Relaxed structures: Si2CGe

One point defect at a time was put into Si2CGe: C vacancy (site 1 of 2); C-on-Ge antisite (site 1 of 2); Si-on-Ge antisite (site 1 of 2). The perfect cell has 32 atoms. Its lattice was held, and the atoms relaxed.

Si2CGe (P3m1), relaxed in PBEsol (GPAW):
{"group": "P3m1", "cell": {"a": 3.446, "c": 11.8}, "sites": [["C", "1a", 0, 0, 0.5199], ["C", "1b", "1/3", "2/3", 0.727], ["Ge", "1a", 0, 0, 0.9736], ["Ge", "1c", "2/3", "1/3", 0.2659], ["Si", "1a", 0, 0, 0.3591], ["Si", "1a", 0, 0, 0.7708], ["Si", "1b", "1/3", "2/3", 0.5651], ["Si", "1c", "2/3", "1/3", 0.0666]]}

A neutral C vacancy (site 1 of 2) in Si2CGe (P3m1), 32-atom cell, relaxed in PBEsol (GPAW):
31
Lattice="6.8928 0 0 -3.4464 5.9693 0 0 0 11.8004" pbc="T T T"
Ge -1.723 4.803 0.309
Ge 1.724 4.999 0.322
Ge 0.042 1.917 0.487
Ge 3.405 1.916 0.488
Si -1.723 4.693 2.69
Si 1.724 4.902 2.737
Si -0.037 1.902 2.94
Si 3.484 1.902 2.941
C 0.021 3.864 3.231
C 3.427 3.864 3.231
C 5.17 0.957 3.303
Si 1.723 0.658 4.023
Si -0.046 4.015 5.135
Si 3.493 4.015 5.135
Si 5.17 1.134 5.214
C -1.723 5.104 5.478
C -0.22 2.22 5.725
C 3.667 2.22 5.725
C 1.724 5.03 5.704
Si -1.723 5.209 7.364
Si -0.049 2.09 7.521
Si 3.495 2.089 7.52
Si 1.724 4.961 7.584
Ge -0.017 0.077 8.66
Ge 3.464 0.076 8.66
Ge 1.723 2.966 8.732
Ge -1.724 3.215 8.693
Si 5.169 2.786 11.025
Si -3.392 5.955 11.025
Si -0.053 5.954 11.025
Si 1.725 2.953 11.097

A neutral C-on-Ge antisite (site 1 of 2) in Si2CGe (P3m1), 32-atom cell, relaxed in PBEsol (GPAW):
{"group": "P3m1", "cell": {"a": 6.893, "c": 11.8}, "sites": [["C", "1a", 0, 0, 0.6895], ["C", "1b", "1/3", "2/3", 0.2771], ["C", "1c", "2/3", "1/3", 0.4874], ["C", "3d", 0.1669, 0.3338, 0.4862], ["C", "3d", 0.3353, 0.1676, 0.2768], ["Ge", "1c", "2/3", "1/3", 0.0228], ["Ge", "3d", 0.0072, 0.5036, 0.7418], ["Ge", "3d", 0.1347, 0.2694, 0.0256], ["Si", "1a", 0, 0, 0.8539], ["Si", "1b", "1/3", "2/3", 0.439], ["Si", "1c", "2/3", "1/3", 0.2286], ["Si", "1c", "2/3", "1/3", 0.6481], ["Si", "3d", 0.0245, 0.5122, 0.9431], ["Si", "3d", 0.151, 0.3021, 0.6465], ["Si", "3d", 0.1673, 0.3347, 0.2293], ["Si", "3d", 0.3343, 0.1672, 0.4379]]}

A neutral Si-on-Ge antisite (site 1 of 2) in Si2CGe (P3m1), 32-atom cell, relaxed in PBEsol (GPAW):
{"group": "P3m1", "cell": {"a": 6.893, "c": 11.8}, "sites": [["C", "1b", "1/3", "2/3", 0.2724], ["C", "1c", "2/3", "1/3", 0.4809], ["C", "3d", 0.1671, 0.3342, 0.4805], ["C", "3d", 0.3334, 0.1667, 0.2735], ["Ge", "1c", "2/3", "1/3", 0.0265], ["Ge", "3d", 0.0009, 0.5005, 0.7349], ["Ge", "3d", 0.1647, 0.3294, 0.0257], ["Si", "1a", 0, 0, 0.7304], ["Si", "1a", 0, 0, 0.9273], ["Si", "1b", "1/3", "2/3", 0.4347], ["Si", "1c", "2/3", "1/3", 0.2293], ["Si", "1c", "2/3", "1/3", 0.6421], ["Si", "3d", 0.0009, 0.5004, 0.9341], ["Si", "3d", 0.1648, 0.3296, 0.6417], ["Si", "3d", 0.1663, 0.3325, 0.229], ["Si", "3d", 0.3337, 0.1668, 0.4354]]}
